Relaxed structures: SnSi2Ge3

In SnSi2Ge3, every Sn atom was replaced by Zr, Hf or Pb. Each began in the structure of SnSi2Ge3, and the atoms and the lattice relaxed within its symmetry.

HfSi2Ge3 (I-4m2), unstable to distortion according to a learned potential, relaxed in PBEsol:
{"group": "I-4m2", "cell": {"a": 3.967, "c": 17.843}, "sites": [["Ge", "2c", 0, 0.5, 0.25], ["Ge", "4f", 0, 0.5, 0.5965], ["Hf", "2a", 0, 0, 0], ["Si", "4e", 0, 0, 0.3275]]}

PbSi2Ge3 (I-4m2), relaxed in PBEsol:
{"group": "I-4m2", "cell": {"a": 4.068, "c": 17.577}, "sites": [["Ge", "2c", 0, 0.5, 0.25], ["Ge", "4f", 0, 0.5, 0.5978], ["Pb", "2a", 0, 0, 0], ["Si", "4e", 0, 0, 0.3269]]}

PbSi2Ge3 (I-4m2), held on the lattice of SnSi2Ge3, relaxed in PBEsol:
{"group": "I-4m2", "cell": {"a": 4.046, "c": 17.198}, "sites": [["Ge", "2c", 0, 0.5, 0.25], ["Ge", "4f", 0, 0.5, 0.598], ["Pb", "2a", 0, 0, 0], ["Si", "4e", 0, 0, 0.3269]]}
